Relaxed structures: TaMn2Ga

One point defect at a time was put into TaMn2Ga: Mn vacancy; H interstitial. The perfect cell has 32 atoms. Its lattice was held, and the atoms relaxed.

TaMn2Ga (Fm-3m), spin-polarized, relaxed in PBEsol:
{"group": "Fm-3m", "cell": {"a": 5.915}, "sites": [["Ga", "4b", 0, 0, 0.5], ["Mn", "8c", 0.25, 0.25, 0.25], ["Ta", "4a", 0, 0, 0]]}

A neutral Mn vacancy in TaMn2Ga (Fm-3m), 32-atom cell, spin-polarized, relaxed in PBEsol:
{"group": "F-43m", "cell": {"a": 11.83}, "sites": [["Ga", "16e", 0.122, 0.122, 0.878], ["Ga", "16e", 0.1257, 0.1257, 0.3743], ["Mn", "4b", 0, 0, 0.5], ["Mn", "4c", 0.25, 0.25, 0.25], ["Mn", "4d", 0.25, 0.25, 0.75], ["Mn", "24f", 0, 0, 0.2536], ["Mn", "24g", 0.0005, 0.25, 0.25], ["Ta", "16e", 0.1215, 0.1215, 0.1215], ["Ta", "16e", 0.1256, 0.1256, 0.6256]]}

A neutral Mn vacancy in TaMn2Ga (Fm-3m), 32-atom cell, spin-polarized, relaxed in r2SCAN (doubtful):
{"group": "F-43m", "cell": {"a": 12.301}, "sites": [["Ga", "16e", 0.1244, 0.1244, 0.8756], ["Ga", "16e", 0.1248, 0.1248, 0.3752], ["Mn", "4b", 0, 0, 0.5], ["Mn", "4c", 0.25, 0.25, 0.25], ["Mn", "4d", 0.25, 0.25, 0.75], ["Mn", "24f", 0, 0, 0.2532], ["Mn", "24g", 0.0039, 0.25, 0.25], ["Ta", "16e", 0.1186, 0.1186, 0.1186], ["Ta", "16e", 0.125, 0.125, 0.625]]}

A neutral H interstitial in TaMn2Ga (Fm-3m), 32-atom cell, spin-polarized, relaxed in PBEsol:
{"group": "Imm2", "cell": {"a": 8.365, "b": 11.83, "c": 8.365}, "sites": [["Ga", "2a", 0, 0, 0.4994], ["Ga", "2a", 0, 0, 0.9992], ["Ga", "2b", 0, 0.5, 0.5089], ["Ga", "2b", 0, 0.5, 0.9942], ["Ga", "8e", 0.2486, 0.2507, 0.7493], ["H", "2b", 0, 0.5, 0.268], ["Mn", "4d", 0, 0.1241, 0.7492], ["Mn", "4d", 0, 0.1247, 0.2494], ["Mn", "4d", 0, 0.3664, 0.248], ["Mn", "4d", 0, 0.3741, 0.75], ["Mn", "8e", 0.2493, 0.3752, 0.4989], ["Mn", "8e", 0.2494, 0.375, 0.9998], ["Ta", "4c", 0.2481, 0, 0.7492], ["Ta", "4c", 0.2496, 0, 0.2496], ["Ta", "4d", 0, 0.2488, 0.9981], ["Ta", "4d", 0, 0.2492, 0.5002]]}
